Crystal record: NbAl6 (C2/m)

NbAl6 was built from TiAl6 (C2/m; itself made from Al by substitution) by replacing Ti by Nb.

How was it computed?
PBEsol: plane-wave DFT (our DFT code), gave the structure
HSE06: hybrid DFT (our DFT code), relaxed for itself
PET-OMAD-S: machine-learned potential, relaxed for itself

Computing times, on virtual CPUs of a shared AMD EPYC server
Method | k-points | One run
PBEsol (our DFT code) | 15×15×5 | 66 s on 1 CPU
r2SCAN (our DFT code) | 15×15×5 | 48 s on 1 CPU
HSE06 (our DFT code) | 12×12×4 | 74 s on 6 CPUs
RPA@r2SCAN (VASP) | n/a | not given
PET-OMAD-S | n/a | under 1 s on 1 CPU
PBEsol+DMFT (w2dynamics) | 12×12×4 | not given
One run is the wall time to compute the 7-atom cell from scratch, at fixed geometry with those k-points, plus any analysis of its bands, orbitals and charges, which differs between methods. The RPA's time for a cell covers about twenty starts of its program, on the primitive cell and several k-meshes, which count as one run. DMFT's k-points and times are for primitive cells, which can have fewer atoms, and one run covers its bands and all the iterations of its loop.

HSE06 tends to make a metal's bands too wide and its moments too large, so a GGA is often nearer to measurement. The density of states is a broadened average over interpolated bands, and can be 20% or more from the value at the Fermi level itself.

Where are the atoms?
Monoclinic, C2/m (No. 12), with a = 9.570 Å, b = 2.843 Å, c = 8.556 Å, β = 100.0°
Al 4i (0.360, 0, 0.429), 4i (0.079, 0, 0.282), 4i (0.794, 0, 0.138)
Nb 2b (0, 1/2, 0)

What does the calculation predict?
Property | PBEsol | HSE06 | PET-OMAD-S
Formation energy (eV/atom) | −0.102 | −0.126 | −0.120
Volume per atom (Å³) | 16.37 | 16.55 | 16.38
Bulk modulus (GPa) | 99 | 100 | 94
Density of states at E_F (states/eV per atom) | 0.49 | 0.32 | n/a
Shear modulus (GPa) | 39 | 55 | 45
Debye temperature from elasticity (K) | 428 | 503 | 458
Highest phonon at Γ (cm⁻¹) | 335 | n/a | 346

It has no band gap in PBEsol, and the states at the Fermi level are mainly Al p and Nb d. It has none in HSE06 either. Dynamical mean-field theory (PBEsol+DMFT in w2dynamics; U = 3 eV and J = 0.48 eV on Nb d) describes the paramagnet at 600 K. Such results depend on U and J. The paramagnet is a Fermi liquid. It has a mass enhancement of 1.0 and no large unscreened d moment.

What is known of its stability?
At 0 K, PBEsol finds no imaginary vibration at the zone centre. The RPA's numerical error is about 5 meV per atom in a crystal with a clear gap and 15 in one without, or at times three times that, so it doesn't resolve smaller differences. In RPA@r2SCAN (VASP), at the PBEsol geometry and so with some strain energy, this crystal's formation energy from the elements is −0.111 eV/atom.